Trigonal Sc4PtZnAlGa from first principles

Sc4PtZnAlGa was modelled from Sc4CoZnGa2 (R-3m) by making a 1 + 1 superlattice of Ga and Al (0001) planes ({111} on the underlying cubic axes), then replacing Co by Pt.

Structure relaxed by r2SCAN in the program VASP. Also run on that structure: rev-vdW-DF2 (VASP). Relaxed separately: PBEsol (GPAW) and the machine-learned potential PET-OMat-S.

Computing times, on virtual CPUs of a shared Intel Xeon server
Method | k-points | One run
r2SCAN (VASP) | 9×9×9 | not given
r2SCAN (GPAW) | 9×9×9 | 50 min on 8 CPUs
PBEsol (GPAW) | 9×9×9 | 8.8 min on 8 CPUs
rev-vdW-DF2 (VASP) | 9×9×9 | not given
MVS (VASP) | 9×9×9 | not given
PET-OMat-S | n/a | under 1 s on 1 CPU
One run is the wall time to compute the 8-atom cell from scratch, at fixed geometry with those k-points, plus any analysis of its bands, orbitals and charges, which differs between methods.

The density of states is a broadened average over interpolated bands, and can be 20% or more from the value at the Fermi level itself.

The crystal is trigonal (R3m). Its primitive cell in POSCAR format:
Sc4PtZnAlGa
1.0
4.7099 0 0
-2.355 4.0789 0
0 2.7193 7.7727
Sc Pt Zn Al Ga
4 1 1 1 1
Direct
0.8777 0.7555 0.3668
0.1251 0.2503 0.6246
0.6249 0.2498 0.1252
0.3702 0.7405 0.8893
0.0105 0.021 0.9685
0.4959 0.9918 0.5123
0.7505 0.501 0.7485
0.2451 0.4902 0.2647

Method | Formation energy (eV/atom) | Volume per atom (Å³) | Bulk modulus (GPa) | Density of states at E_F (states/eV per atom)
r2SCAN | −0.738 | 18.67 | n/a | 0.47
PBEsol | −0.684 | 18.13 | n/a | 0.54
PET-OMat-S | −0.673 | 18.88 | 86 | n/a
rev-vdW-DF2 | n/a | n/a | n/a | 0.57

It has no band gap in r2SCAN, and the states at the Fermi level are mainly Sc d.

At 0 K, PET-OMat-S finds it unstable, with imaginary vibration in a supercell of 64 atoms (down to 33i cm⁻¹).